Relaxed structures: CoFe

Superlattices of CoFe and CoMn were built with (0001) interfaces. Each has n planes of Fe and then n of Mn, and n was varied. Each stands free: its atoms and lattice relaxed, so the two kinds of layer share one in-plane lattice. The two pure crystals are given unstrained, in the same structure.

CoFe (P-6m2), spin-polarized, relaxed in PBEsol (GPAW):
{"group": "P-6m2", "cell": {"a": 2.433, "c": 3.887}, "sites": [["Co", "1e", "2/3", "1/3", 0], ["Fe", "1b", 0, 0, 0.5]]}

CoMn (P-6m2), relaxed in PBEsol (GPAW):
{"group": "P-6m2", "cell": {"a": 2.444, "c": 3.911}, "sites": [["Co", "1e", "2/3", "1/3", 0], ["Mn", "1b", 0, 0, 0.5]]}
